Relaxed structures: GaNbO4

In GaNbO4, every Nb atom was replaced by V, Sb or Ta. Each began in the structure of GaNbO4, and the atoms and the lattice relaxed within its symmetry.

GaNbO4 (C2/m), relaxed in r2SCAN (VASP):
{"group": "C2/m", "cell": {"a": 12.515, "b": 3.796, "c": 6.631, "beta": 107.92}, "sites": [["Ga", "4i", 0.1974, 0, 0.3156], ["Nb", "4i", 0.1035, 0, 0.7318], ["O", "4i", 0.0541, 0, 0.365], ["O", "4i", 0.1377, 0.5, 0.702], ["O", "4i", 0.1378, 0, 0.0155], ["O", "4i", 0.2412, 0.5, 0.3546]]}

GaTaO4 (C2/m), relaxed in PBEsol (VASP):
{"group": "C2/m", "cell": {"a": 12.547, "b": 3.807, "c": 6.602, "beta": 107.95}, "sites": [["Ga", "4i", 0.1956, 0, 0.312], ["O", "4i", 0.0548, 0, 0.369], ["O", "4i", 0.1369, 0.5, 0.7009], ["O", "4i", 0.1377, 0, 0.0148], ["O", "4i", 0.242, 0.5, 0.3542], ["Ta", "4i", 0.1046, 0, 0.7266]]}

GaVO4 (C2/m), held on the lattice of GaNbO4, relaxed in r2SCAN (VASP):
{"group": "C2/m", "cell": {"a": 12.513, "b": 3.796, "c": 6.632, "beta": 107.91}, "sites": [["Ga", "4i", 0.2061, 0, 0.3134], ["O", "4i", 0.0443, 0, 0.3384], ["O", "4i", 0.1308, 0.5, 0.6983], ["O", "4i", 0.1412, 0, 0.999], ["O", "4i", 0.2483, 0.5, 0.3561], ["V", "4i", 0.0993, 0, 0.736]]}

GaVO4 (C2/m), held on the lattice of GaNbO4, relaxed in PBEsol (VASP):
{"group": "C2/m", "cell": {"a": 12.537, "b": 3.789, "c": 6.613, "beta": 107.95}, "sites": [["Ga", "4i", 0.2055, 0, 0.3124], ["O", "4i", 0.0446, 0, 0.3401], ["O", "4i", 0.1305, 0.5, 0.6974], ["O", "4i", 0.1403, 0, 0.9974], ["O", "4i", 0.2486, 0.5, 0.3556], ["V", "4i", 0.099, 0, 0.7336]]}
